Relaxed structures: LaGaO3

In LaGaO3, one La atom in 8 was replaced by Sr or Ba. All runs used one cell of 40 atoms, in which the atoms and the lattice relaxed.

LaGaO3 (R-3c), relaxed in vdW-DF3-opt1 (Quantum ESPRESSO):
{"group": "R-3c", "cell": {"a": 5.544, "c": 13.302}, "sites": [["Ga", "6b", 0, 0, 0], ["La", "6a", 0, 0, 0.25], ["O", "18e", 0, 0.4351, 0.25]]}

LaGaO3 (R-3c), relaxed in r2SCAN+D4 (our DFT code):
{"group": "R-3c", "cell": {"a": 5.518, "c": 13.314}, "sites": [["Ga", "6b", 0, 0, 0], ["La", "6a", 0, 0, 0.25], ["O", "18e", 0, 0.4391, 0.25]]}

LaGaO3 (R-3c), relaxed in HSE03 (our DFT code):
{"group": "R-3c", "cell": {"a": 5.529, "c": 13.325}, "sites": [["Ga", "6b", 0, 0, 0], ["La", "6a", 0, 0, 0.25], ["O", "18e", 0, 0.4357, 0.25]]}

Sr substituting for La in LaGaO3 (R-3c), 1 in 8, spin-polarized, relaxed in r2SCAN (our DFT code):
{"group": "R32", "cell": {"a": 11.074, "c": 13.316}, "sites": [["Ga", "6c", 0, 0, 0.2491], ["Ga", "18f", 0.0013, 0.5004, 0.7496], ["La", "3b", 0, 0, 0.5], ["La", "9d", 0, 0.5014, 0], ["La", "9e", 0, 0.5002, 0.5], ["O", "9d", 0, 0.2807, 0], ["O", "9d", 0, 0.7736, 0], ["O", "9e", 0, 0.2197, 0.5], ["O", "9e", 0, 0.721, 0.5], ["O", "18f", 0.0539, 0.8881, 0.6659], ["O", "18f", 0.0545, 0.1696, 0.1698], ["Sr", "3a", 0, 0, 0]]}

Sr substituting for La in LaGaO3 (R-3c), 1 in 8, spin-polarized, relaxed in PBEsol (our DFT code):
{"group": "R32", "cell": {"a": 11.059, "c": 13.238}, "sites": [["Ga", "6c", 0, 0, 0.2492], ["Ga", "18f", 0.0013, 0.5004, 0.7496], ["La", "3b", 0, 0, 0.5], ["La", "9d", 0, 0.5015, 0], ["La", "9e", 0, 0.5002, 0.5], ["O", "9d", 0, 0.2831, 0], ["O", "9d", 0, 0.7761, 0], ["O", "9e", 0, 0.2174, 0.5], ["O", "9e", 0, 0.7187, 0.5], ["O", "18f", 0.0516, 0.8858, 0.6658], ["O", "18f", 0.0523, 0.1699, 0.1702], ["Sr", "3a", 0, 0, 0]]}

Sr substituting for La in LaGaO3 (R-3c), 1 in 8, spin-polarized, relaxed in r2SCAN+D4 (our DFT code):
{"group": "R32", "cell": {"a": 11.047, "c": 13.28}, "sites": [["Ga", "6c", 0, 0, 0.2491], ["Ga", "18f", 0.0013, 0.5004, 0.7496], ["La", "3b", 0, 0, 0.5], ["La", "9d", 0, 0.5014, 0], ["La", "9e", 0, 0.5002, 0.5], ["O", "9d", 0, 0.2807, 0], ["O", "9d", 0, 0.7736, 0], ["O", "9e", 0, 0.2198, 0.5], ["O", "9e", 0, 0.7211, 0.5], ["O", "18f", 0.0541, 0.8882, 0.6659], ["O", "18f", 0.0546, 0.1696, 0.1697], ["Sr", "3a", 0, 0, 0]]}

Ba substituting for La in LaGaO3 (R-3c), 1 in 8, relaxed in r2SCAN (our DFT code):
{"group": "R32", "cell": {"a": 11.099, "c": 13.373}, "sites": [["Ba", "3a", 0, 0, 0], ["Ga", "6c", 0, 0, 0.2505], ["Ga", "18f", 0.0005, 0.4995, 0.2499], ["La", "3b", 0, 0, 0.5], ["La", "9d", 0, 0.5025, 0], ["La", "9e", 0, 0.5004, 0.5], ["O", "9d", 0, 0.2792, 0], ["O", "9d", 0, 0.7649, 0], ["O", "9e", 0, 0.2194, 0.5], ["O", "9e", 0, 0.7219, 0.5], ["O", "18f", 0.0544, 0.8892, 0.6654], ["O", "18f", 0.056, 0.1715, 0.1717]]}

Ba substituting for La in LaGaO3 (R-3c), 1 in 8, relaxed in PBEsol (our DFT code):
{"group": "R32", "cell": {"a": 11.08, "c": 13.293}, "sites": [["Ba", "3a", 0, 0, 0], ["Ga", "6c", 0, 0, 0.2504], ["Ga", "18f", 0.0005, 0.4993, 0.2499], ["La", "3b", 0, 0, 0.5], ["La", "9d", 0, 0.5026, 0], ["La", "9e", 0, 0.5005, 0.5], ["O", "9d", 0, 0.2816, 0], ["O", "9d", 0, 0.7671, 0], ["O", "9e", 0, 0.2171, 0.5], ["O", "9e", 0, 0.7195, 0.5], ["O", "18f", 0.052, 0.8868, 0.6653], ["O", "18f", 0.0536, 0.1717, 0.172]]}

Ba substituting for La in LaGaO3 (R-3c), 1 in 8, relaxed in vdW-DF3-opt1 (Quantum ESPRESSO):
{"group": "R32", "cell": {"a": 11.123, "c": 13.329}, "sites": [["Ba", "3a", 0, 0, 0], ["Ga", "6c", 0, 0, 0.2505], ["Ga", "18f", 0.0006, 0.4993, 0.2498], ["La", "3b", 0, 0, 0.5], ["La", "9d", 0, 0.5026, 0], ["La", "9e", 0, 0.5007, 0.5], ["O", "9d", 0, 0.2812, 0], ["O", "9d", 0, 0.766, 0], ["O", "9e", 0, 0.2174, 0.5], ["O", "9e", 0, 0.7199, 0.5], ["O", "18f", 0.0523, 0.8872, 0.6653], ["O", "18f", 0.0541, 0.172, 0.1721]]}

Ba substituting for La in LaGaO3 (R-3c), 1 in 8, relaxed in r2SCAN+D4 (our DFT code):
{"group": "R32", "cell": {"a": 11.071, "c": 13.337}, "sites": [["Ba", "3a", 0, 0, 0], ["Ga", "6c", 0, 0, 0.2505], ["Ga", "18f", 0.0005, 0.4995, 0.2499], ["La", "3b", 0, 0, 0.5], ["La", "9d", 0, 0.5025, 0], ["La", "9e", 0, 0.5005, 0.5], ["O", "9d", 0, 0.2791, 0], ["O", "9d", 0, 0.7647, 0], ["O", "9e", 0, 0.2196, 0.5], ["O", "9e", 0, 0.722, 0.5], ["O", "18f", 0.0546, 0.8893, 0.6654], ["O", "18f", 0.0562, 0.1715, 0.1717]]}
